Relaxed structures: Ti4NiPt

In Ti4NiPt, a fraction x of the Pt atoms was replaced by Cu. Every composition used one cell of 12 atoms with 2 of these sites, and the atoms and the lattice relaxed.

Ti4NiPt (P4/mmm), relaxed in r2SCAN (our DFT code):
{"group": "P4/mmm", "cell": {"a": 3.075, "c": 9.645}, "sites": [["Ni", "1d", 0.5, 0.5, 0.5], ["Pt", "1a", 0, 0, 0], ["Ti", "2g", 0, 0, 0.3472], ["Ti", "2h", 0.5, 0.5, 0.1686]]}

Ti4NiPt (P4/mmm), relaxed in PBEsol (our DFT code):
{"group": "P4/mmm", "cell": {"a": 3.058, "c": 9.53}, "sites": [["Ni", "1d", 0.5, 0.5, 0.5], ["Pt", "1a", 0, 0, 0], ["Ti", "2g", 0, 0, 0.3468], ["Ti", "2h", 0.5, 0.5, 0.1689]]}

Ti4NiPt (P4/mmm), relaxed in BEEF-vdW (VASP):
{"group": "P4/mmm", "cell": {"a": 3.094, "c": 9.713}, "sites": [["Ni", "1d", 0.5, 0.5, 0.5], ["Pt", "1a", 0, 0, 0], ["Ti", "2g", 0, 0, 0.3463], ["Ti", "2h", 0.5, 0.5, 0.1694]]}

Ti4NiPt (P4/mmm), relaxed in HSE06 (our DFT code):
{"group": "P4/mmm", "cell": {"a": 3.046, "c": 9.771}, "sites": [["Ni", "1d", 0.5, 0.5, 0.5], ["Pt", "1a", 0, 0, 0], ["Ti", "2g", 0, 0, 0.3465], ["Ti", "2h", 0.5, 0.5, 0.1694]]}

Ti4NiPt (P4/mmm), relaxed in HSE12s (our DFT code):
{"group": "P4/mmm", "cell": {"a": 3.038, "c": 9.799}, "sites": [["Ni", "1d", 0.5, 0.5, 0.5], ["Pt", "1a", 0, 0, 0], ["Ti", "2g", 0, 0, 0.3469], ["Ti", "2h", 0.5, 0.5, 0.1692]]}

Ti4NiPt (P4/mmm), relaxed in AM05 (SIESTA):
{"group": "P4/mmm", "cell": {"a": 3.061, "c": 9.548}, "sites": [["Ni", "1d", 0.5, 0.5, 0.5], ["Pt", "1a", 0, 0, 0], ["Ti", "2g", 0, 0, 0.3471], ["Ti", "2h", 0.5, 0.5, 0.1687]]}

Ti8CuNi2Pt (I4/mmm), relaxed in PBEsol (our DFT code):
{"group": "I4/mmm", "cell": {"a": 4.244, "c": 19.548}, "sites": [["Cu", "2a", 0, 0, 0], ["Ni", "4d", 0, 0.5, 0.25], ["Pt", "2b", 0, 0, 0.5], ["Ti", "4e", 0, 0, 0.1741], ["Ti", "4e", 0, 0, 0.3267], ["Ti", "8g", 0, 0.5, 0.0838]]}

Ti8CuNi2Pt (I4/mmm), relaxed in BEEF-vdW (VASP):
{"group": "I4/mmm", "cell": {"a": 4.286, "c": 20.018}, "sites": [["Cu", "2a", 0, 0, 0], ["Ni", "4d", 0, 0.5, 0.25], ["Pt", "2b", 0, 0, 0.5], ["Ti", "4e", 0, 0, 0.1738], ["Ti", "4e", 0, 0, 0.3265], ["Ti", "8g", 0, 0.5, 0.0844]]}

Ti8CuNi2Pt (I4/mmm), relaxed in HSE06 (our DFT code):
{"group": "I4/mmm", "cell": {"a": 4.219, "c": 20.192}, "sites": [["Cu", "2a", 0, 0, 0], ["Ni", "4d", 0, 0.5, 0.25], ["Pt", "2b", 0, 0, 0.5], ["Ti", "4e", 0, 0, 0.1738], ["Ti", "4e", 0, 0, 0.3262], ["Ti", "8g", 0, 0.5, 0.0845]]}

Ti8CuNi2Pt (I4/mmm), relaxed in HSE12s (our DFT code):
{"group": "I4/mmm", "cell": {"a": 4.206, "c": 20.294}, "sites": [["Cu", "2a", 0, 0, 0], ["Ni", "4d", 0, 0.5, 0.25], ["Pt", "2b", 0, 0, 0.5], ["Ti", "4e", 0, 0, 0.174], ["Ti", "4e", 0, 0, 0.3259], ["Ti", "8g", 0, 0.5, 0.0846]]}

Ti8CuNi2Pt (I4/mmm), relaxed in AM05 (SIESTA):
{"group": "I4/mmm", "cell": {"a": 4.255, "c": 19.508}, "sites": [["Cu", "2a", 0, 0, 0], ["Ni", "4d", 0, 0.5, 0.25], ["Pt", "2b", 0, 0, 0.5], ["Ti", "4e", 0, 0, 0.1739], ["Ti", "4e", 0, 0, 0.3266], ["Ti", "8g", 0, 0.5, 0.0835]]}

Ti4CuNi (P4/mmm), relaxed in BEEF-vdW (VASP):
{"group": "P4/mmm", "cell": {"a": 2.974, "c": 10.29}, "sites": [["Cu", "1a", 0, 0, 0], ["Ni", "1d", 0.5, 0.5, 0.5], ["Ti", "2g", 0, 0, 0.3477], ["Ti", "2h", 0.5, 0.5, 0.1683]]}

Ti4CuNi (P4/mmm), relaxed in HSE12s (our DFT code):
{"group": "P4/mmm", "cell": {"a": 2.94, "c": 10.314}, "sites": [["Cu", "1a", 0, 0, 0], ["Ni", "1d", 0.5, 0.5, 0.5], ["Ti", "2g", 0, 0, 0.3489], ["Ti", "2h", 0.5, 0.5, 0.1708]]}
